SrCaSe4 (Imma)

This crystal was built from SrCaO4 (C2/m) by replacing O by Se, then rearranging the Ca and Sr atoms into a pattern of space group Imma.

Method
PBEsol: plane-wave DFT (VASP), gave the structure
HSE06: hybrid DFT (VASP), at the PBEsol geometry
SevenNet-l3i5: machine-learned potential, relaxed for itself

Computing times, on virtual CPUs of a shared AMD EPYC server
Method | k-points | One run
PBEsol (VASP) | 4×4×4 | 5.8 min on 8 CPUs
r2SCAN (VASP) | 4×4×4 | 4.8 min on 16 CPUs
HSE06 (VASP) | 4×4×4 | 94 min on 16 CPUs
SevenNet-l3i5 | n/a | under 1 s on 1 CPU
One run is the wall time to compute the 24-atom cell from scratch, at fixed geometry with those k-points, plus any analysis of its bands, orbitals and charges, which differs between methods. HSE06 (VASP) takes its exact exchange from every second k-point along each axis.

HSE06 tends to make a metal's bands too wide and its moments too large, so a GGA is often nearer to measurement. The density of states is a broadened average over interpolated bands, and can be 20% or more from the value at the Fermi level itself. The k-mesh alone can make changes of about 3% in the density of states, so its trend here is hardly resolved.

Structure
{"space_group": "Imma (No. 74)", "abc_angstrom": [10.595, 11.164, 11.133], "angles": [90, 90, 90], "sites": [["Se", "16j", 0.1249, 0.0056, 0.2433], ["Se", "8i", 0.1238, 0.25, 0.0055], ["Se", "8i", 0.3733, 0.25, 0.0061], ["Ca", "4a", 0, 0, 0], ["Ca", "4c", 0.25, 0.25, 0.25], ["Sr", "4d", 0.25, 0.25, 0.75], ["Sr", "4b", 0, 0, 0.5]]}

Properties
Method | Formation energy (eV/atom) | Volume per atom (Å³) | Density of states within 0.4 eV of E_F (states/eV per atom)
PBEsol | −1.271 | 27.44 | 0.35
HSE06 | n/a | n/a | 0.27
SevenNet-l3i5 | −1.293 | 28.72 | n/a

It has no band gap in PBEsol, and the states at the Fermi level are mainly Se p. It has none in HSE06 either.

Stability
At 0 K, SevenNet-l3i5 finds almost no stiffness against one strain.